Relaxed structures: In4Bi

Shear strain was applied to In4Bi between [0001] and [11-20]. The strain is the decrease of the right angle between them, in hundredths of a radian. Only the atoms relaxed in the strained cells.

In4Bi (P-3m1), relaxed in PBEsol (VASP):
{"group": "P-3m1", "cell": {"a": 3.43, "c": 13.235}, "sites": [["Bi", "1a", 0, 0, 0], ["In", "2d", "1/3", "2/3", 0.207], ["In", "2d", "1/3", "2/3", 0.5975]]}

In4Bi (P-3m1), relaxed in PBEsol+D3(BJ) (GPAW):
{"group": "P-3m1", "cell": {"a": 3.349, "c": 13.039}, "sites": [["Bi", "1a", 0, 0, 0], ["In", "2d", "1/3", "2/3", 0.2085], ["In", "2d", "1/3", "2/3", 0.5972]]}

In4Bi (P-3m1), relaxed in OFR2 (VASP):
{"group": "P-3m1", "cell": {"a": 3.433, "c": 13.212}, "sites": [["Bi", "1a", 0, 0, 0], ["In", "2d", "1/3", "2/3", 0.2072], ["In", "2d", "1/3", "2/3", 0.5972]]}

In4Bi (P-3m1), relaxed in LDA (SIESTA):
{"group": "P-3m1", "cell": {"a": 3.424, "c": 13.063}, "sites": [["Bi", "1a", 0, 0, 0], ["In", "2d", "1/3", "2/3", 0.2087], ["In", "2d", "1/3", "2/3", 0.597]]}

In4Bi (P-3m1), +1.2% shear strain between [0001] and [11-20], relaxed in r2SCAN (VASP):
{"group": "P-1", "cell": {"a": 3.477, "b": 3.477, "c": 13.342, "alpha": 90.34, "beta": 90.34, "gamma": 120.0}, "sites": [["Bi", "1a", 0, 0, 0], ["In", "2i", 0.3313, 0.665, 0.2072], ["In", "2i", 0.3341, 0.667, 0.5972]]}

In4Bi (P-3m1), +1.2% shear strain between [0001] and [11-20], relaxed in PBEsol (VASP):
{"group": "P-1", "cell": {"a": 3.431, "b": 3.431, "c": 13.237, "alpha": 90.34, "beta": 90.34, "gamma": 120.0}, "sites": [["Bi", "1a", 0, 0, 0], ["In", "2i", 0.3322, 0.6657, 0.207], ["In", "2i", 0.3338, 0.6667, 0.5974]]}

In4Bi (P-3m1), +1.2% shear strain between [0001] and [11-20], relaxed in PBEsol+D3(BJ) (GPAW):
{"group": "P-1", "cell": {"a": 3.35, "b": 3.35, "c": 13.039, "alpha": 90.34, "beta": 90.34, "gamma": 120.0}, "sites": [["Bi", "1a", 0, 0, 0], ["In", "2i", 0.3308, 0.6645, 0.2085], ["In", "2i", 0.334, 0.667, 0.5972]]}

In4Bi (P-3m1), +1.2% shear strain between [0001] and [11-20], relaxed in LDA (SIESTA):
{"group": "P-1", "cell": {"a": 3.424, "b": 3.424, "c": 13.064, "alpha": 90.34, "beta": 90.34, "gamma": 120.0}, "sites": [["Bi", "1a", 0, 0, 0], ["In", "2i", 0.3287, 0.6625, 0.2087], ["In", "2i", 0.3353, 0.6681, 0.597]]}

In4Bi (P-3m1), +2.4% shear strain between [0001] and [11-20], relaxed in r2SCAN (VASP):
{"group": "P-1", "cell": {"a": 3.477, "b": 3.477, "c": 13.343, "alpha": 90.69, "beta": 90.69, "gamma": 120.0}, "sites": [["Bi", "1a", 0, 0, 0], ["In", "2i", 0.3291, 0.6636, 0.2072], ["In", "2i", 0.3347, 0.6665, 0.5971]]}

In4Bi (P-3m1), +2.4% shear strain between [0001] and [11-20], relaxed in PBEsol (VASP):
{"group": "P-1", "cell": {"a": 3.431, "b": 3.431, "c": 13.238, "alpha": 90.69, "beta": 90.69, "gamma": 120.0}, "sites": [["Bi", "1a", 0, 0, 0], ["In", "2i", 0.3307, 0.6649, 0.207], ["In", "2i", 0.3342, 0.666, 0.5974]]}

In4Bi (P-3m1), +2.4% shear strain between [0001] and [11-20], relaxed in PBEsol+D3(BJ) (GPAW):
{"group": "P-1", "cell": {"a": 3.35, "b": 3.35, "c": 13.04, "alpha": 90.69, "beta": 90.69, "gamma": 120.0}, "sites": [["Bi", "1a", 0, 0, 0], ["In", "2i", 0.3279, 0.6629, 0.2085], ["In", "2i", 0.3338, 0.6664, 0.5972]]}

In4Bi (P-3m1), +2.4% shear strain between [0001] and [11-20], relaxed in LDA (SIESTA):
{"group": "P-1", "cell": {"a": 3.424, "b": 3.424, "c": 13.065, "alpha": 90.69, "beta": 90.69, "gamma": 120.0}, "sites": [["Bi", "1a", 0, 0, 0], ["In", "2i", 0.3232, 0.6587, 0.2088], ["In", "2i", 0.3378, 0.6694, 0.5969]]}

In4Bi (P-3m1), +3.6% shear strain between [0001] and [11-20], relaxed in r2SCAN (VASP) (doubtful: two programs disagree under PBEsol):
{"group": "P-1", "cell": {"a": 3.477, "b": 3.477, "c": 13.344, "alpha": 91.03, "beta": 91.03, "gamma": 119.99}, "sites": [["Bi", "1a", 0, 0, 0], ["In", "2i", 0.3281, 0.6638, 0.2072], ["In", "2i", 0.3348, 0.6651, 0.5971]]}

In4Bi (P-3m1), +3.6% shear strain between [0001] and [11-20], relaxed in PBEsol (VASP) (doubtful: two programs disagree under PBEsol):
{"group": "P-1", "cell": {"a": 3.431, "b": 3.431, "c": 13.239, "alpha": 91.03, "beta": 91.03, "gamma": 119.99}, "sites": [["Bi", "1a", 0, 0, 0], ["In", "2i", 0.3299, 0.6651, 0.207], ["In", "2i", 0.3344, 0.6647, 0.5974]]}

In4Bi (P-3m1), +3.6% shear strain between [0001] and [11-20], relaxed in PBEsol+D3(BJ) (GPAW):
{"group": "P-1", "cell": {"a": 3.35, "b": 3.35, "c": 13.041, "alpha": 91.03, "beta": 91.03, "gamma": 119.99}, "sites": [["Bi", "1a", 0, 0, 0], ["In", "2i", 0.3258, 0.6625, 0.2085], ["In", "2i", 0.3338, 0.6651, 0.5972]]}

In4Bi (P-3m1), +3.6% shear strain between [0001] and [11-20], relaxed in OFR2 (VASP):
{"group": "P-1", "cell": {"a": 3.433, "b": 3.433, "c": 13.214, "alpha": 91.03, "beta": 91.03, "gamma": 119.99}, "sites": [["Bi", "1a", 0, 0, 0], ["In", "2i", 0.3308, 0.6648, 0.2072], ["In", "2i", 0.333, 0.6657, 0.5972]]}

In4Bi (P-3m1), +3.6% shear strain between [0001] and [11-20], relaxed in LDA (SIESTA):
{"group": "P-1", "cell": {"a": 3.424, "b": 3.424, "c": 13.066, "alpha": 91.03, "beta": 91.03, "gamma": 119.99}, "sites": [["Bi", "1a", 0, 0, 0], ["In", "2i", 0.3185, 0.6564, 0.2089], ["In", "2i", 0.3391, 0.6692, 0.5969]]}
